Monoclinic Mn2CoPO7 from first principles

The starting structure is that of Mn2VPO7 (Cm), with V replaced by Co.

VASP relaxed the atoms and the lattice in PBE+U, with PBE PAW potentials (O, P, Mn_pv, Co), a 520 eV cutoff, Gaussian smearing of 0.05 eV, U = 3.9 eV on Mn d, U = 3.32 eV on Co d and 4×4×4 k-points along the computed cell's own vectors. r2SCAN was run once at that geometry, with no U, from the same starting spins. The spins are collinear and spin–orbit coupling is left out, so no moment has an orbital part. An atom's moment is the part within a sphere round it, so the atoms' moments needn't add up to the cell's. In a test, such moments on V to Ni lay typically 0.2 to 0.4 μB from measured ordered moments. In a test, a search of spin orders like the one below ended with antiparallel spins for three in four known antiferromagnets, and with parallel ones for seven in eight ferromagnets.

Computing times, on virtual CPUs of a shared server
Method | k-points | Work | Runs | Total CPU time
PBE+U (VASP) | 4×4×4 | 1 cell of 22 atoms, relaxed | 23 | 7.5 h
r2SCAN (VASP) | 4×4×4 | 1 cell of 22 atoms, fixed geometry | 1 | 71 min
A total includes any relaxation, mostly from another method's geometry, and further runs for band edges, spin states, other properties or references, whose cells and meshes can differ.

The PBE+U formation energy is against the pure elements, each relaxed by the same method but with no U on Mn or Co. It includes the fitted corrections of Wang et al. (2021) that the Materials Project uses: −0.687 eV for each O, −1.668 eV for each Mn and −1.638 eV for each Co. In a test on known compounds, such values lay typically 0.05 eV per atom from measured enthalpies, and over 0.18 in one case of ten. It doesn't show whether the crystal is stable against other compounds.

Property | Method and value
Net spin moment of the 22-atom cell | PBE+U gives 0.00 μB, r2SCAN gives 0.00 μB
Formation energy | PBE+U gives −2.030 eV/atom
Volume | PBE+U gives 11.66 Å³ per atom

In PBE+U the state given has antiparallel spins that cancel, and a gap at the computed k-points. Its spins started with sizes of 5 μB on Mn and 4 μB on Co. The cell was doubled to hold this order. The crystal was first relaxed from a start with parallel spins, and two other patterns of signs were then tried at that geometry. The lower lay 30 meV per atom of Co or Mn below the first state, so it was relaxed in its turn and is the one given. The first had parallel spins, with a net moment of 24.00 μB for this cell. An order that wasn't tried may lie lower. The same was done from low starting moments on Co, which ended 20 meV per atom higher, with up to 1.8 μB on Co. The relaxation kept the symmetry of the atoms and their starting spins. Any distortions of under 0.02 Å were then averaged out.

The crystal is monoclinic (Cm). Its 22-atom cell in fractional coordinates:
a, b, c = 6.229, 6.807, 6.807 Å; α, β, γ = 102.78°, 71.22°, 108.78°
O 0.1058 0.3073 0.6927
O 0.0297 0.0351 0.9649
O 0.7842 0.3828 0.6172
O 0.8723 0.915 0.4487
O 0.8723 0.5513 0.085
O 0.6518 0.8761 0.8228
O 0.6518 0.1772 0.1239
O 0.6058 0.8073 0.1927
O 0.5297 0.5351 0.4649
O 0.2842 0.8828 0.1172
O 0.3723 0.415 0.9487
O 0.3723 0.0513 0.585
O 0.1518 0.3761 0.3228
O 0.1518 0.6772 0.6239
P 0.0469 0.4366 0.5634
P 0.5469 0.9366 0.0634
Mn 0.5035 0.4543 0.1799
Mn 0.5035 0.8201 0.5457
Mn 0.0035 0.9543 0.6799
Mn 0.0035 0.3201 0.0457
Co 0.4625 0.3442 0.6558
Co 0.9625 0.8442 0.1558

Spin moments in μB, in the same order of atoms:
PBE+U: −0.11 0.21 −0.09 0.19 0.19 0.06 0.06 0.11 −0.21 0.09 −0.19 −0.19 −0.06 −0.06 −0.02 0.02 3.88 3.88 −3.88 −3.88 −3.04 3.04
r2SCAN: −0.13 0.20 −0.10 0.20 0.20 0.05 0.05 0.13 −0.20 0.10 −0.20 −0.20 −0.05 −0.05 −0.02 0.02 3.74 3.74 −3.74 −3.74 −2.98 2.98